Relaxed structures: Cu2CdSnTe4

In Cu2CdSnTe4, one Cd atom in 4 was replaced by Zn or Hg. All runs used one cell of 32 atoms, in which the atoms and the lattice relaxed.

Cu2CdSnTe4 (I-42m), relaxed in r2SCAN+SOC:
{"group": "I-42m", "cell": {"a": 6.257, "c": 12.382}, "sites": [["Cd", "2a", 0, 0, 0], ["Cu", "4d", 0, 0.5, 0.25], ["Sn", "2b", 0, 0, 0.5], ["Te", "8i", 0.2478, 0.2478, 0.3582]]}

Zn substituting for Cd in Cu2CdSnTe4 (I-42m), 1 in 4, relaxed in r2SCAN:
{"group": "I-4m2", "cell": {"a": 8.803, "c": 24.663}, "sites": [["Cd", "2b", 0, 0, 0.5], ["Cd", "2c", 0, 0.5, 0.25], ["Cd", "2d", 0, 0.5, 0.75], ["Cu", "16j", 0.2461, 0.248, 0.8762], ["Sn", "4e", 0, 0, 0.2519], ["Sn", "4f", 0, 0.5, 0.0006], ["Te", "8i", 0, 0.2416, 0.9331], ["Te", "8i", 0, 0.2459, 0.1798], ["Te", "8i", 0, 0.2506, 0.6775], ["Te", "8i", 0, 0.2525, 0.4287], ["Zn", "2a", 0, 0, 0]]}

Zn substituting for Cd in Cu2CdSnTe4 (I-42m), 1 in 4, relaxed in PBEsol:
{"group": "I-4m2", "cell": {"a": 8.728, "c": 24.437}, "sites": [["Cd", "2b", 0, 0, 0.5], ["Cd", "2c", 0, 0.5, 0.25], ["Cd", "2d", 0, 0.5, 0.75], ["Cu", "16j", 0.2462, 0.248, 0.8762], ["Sn", "4e", 0, 0, 0.252], ["Sn", "4f", 0, 0.5, 0.0004], ["Te", "8i", 0, 0.2394, 0.9323], ["Te", "8i", 0, 0.2478, 0.1791], ["Te", "8i", 0, 0.2506, 0.428], ["Te", "8i", 0, 0.2526, 0.6768], ["Zn", "2a", 0, 0, 0]]}

Zn substituting for Cd in Cu2CdSnTe4 (I-42m), 1 in 4, relaxed in r2SCAN+SOC:
{"group": "I-4m2", "cell": {"a": 8.803, "c": 24.701}, "sites": [["Cd", "2b", 0, 0, 0.5], ["Cd", "2c", 0, 0.5, 0.25], ["Cd", "2d", 0, 0.5, 0.75], ["Cu", "16j", 0.2461, 0.248, 0.8762], ["Sn", "4e", 0, 0, 0.252], ["Sn", "4f", 0, 0.5, 0.0005], ["Te", "8i", 0, 0.241, 0.9331], ["Te", "8i", 0, 0.2463, 0.1797], ["Te", "8i", 0, 0.2511, 0.6775], ["Te", "8i", 0, 0.2522, 0.4287], ["Zn", "2a", 0, 0, 0]]}

Hg substituting for Cd in Cu2CdSnTe4 (I-42m), 1 in 4, relaxed in r2SCAN:
{"group": "I-4m2", "cell": {"a": 8.852, "c": 24.71}, "sites": [["Cd", "2b", 0, 0, 0.5], ["Cd", "2c", 0, 0.5, 0.25], ["Cd", "2d", 0, 0.5, 0.75], ["Cu", "16j", 0.2499, 0.2501, 0.8751], ["Hg", "2a", 0, 0, 0], ["Sn", "4e", 0, 0, 0.2499], ["Sn", "4f", 0, 0.5, 0.5002], ["Te", "8i", 0, 0.2474, 0.6791], ["Te", "8i", 0, 0.2475, 0.1791], ["Te", "8i", 0, 0.2527, 0.4292], ["Te", "8i", 0, 0.253, 0.9288]]}

Hg substituting for Cd in Cu2CdSnTe4 (I-42m), 1 in 4, relaxed in PBEsol:
{"group": "I-4m2", "cell": {"a": 8.773, "c": 24.501}, "sites": [["Cd", "2b", 0, 0, 0.5], ["Cd", "2c", 0, 0.5, 0.25], ["Cd", "2d", 0, 0.5, 0.75], ["Cu", "16j", 0.25, 0.25, 0.8751], ["Hg", "2a", 0, 0, 0], ["Sn", "4e", 0, 0, 0.25], ["Sn", "4f", 0, 0.5, 0.5002], ["Te", "8i", 0, 0.2498, 0.1783], ["Te", "8i", 0, 0.2498, 0.6783], ["Te", "8i", 0, 0.2509, 0.4286], ["Te", "8i", 0, 0.2511, 0.9281]]}

Hg substituting for Cd in Cu2CdSnTe4 (I-42m), 1 in 4, relaxed in r2SCAN+SOC:
{"group": "I-4m2", "cell": {"a": 8.848, "c": 24.757}, "sites": [["Cd", "2b", 0, 0, 0.5], ["Cd", "2c", 0, 0.5, 0.25], ["Cd", "2d", 0, 0.5, 0.75], ["Cu", "16j", 0.2497, 0.2499, 0.8751], ["Hg", "2a", 0, 0, 0], ["Sn", "4e", 0, 0, 0.25], ["Sn", "4f", 0, 0.5, 0.5001], ["Te", "8i", 0, 0.2479, 0.1791], ["Te", "8i", 0, 0.2481, 0.679], ["Te", "8i", 0, 0.2519, 0.929], ["Te", "8i", 0, 0.2523, 0.4292]]}
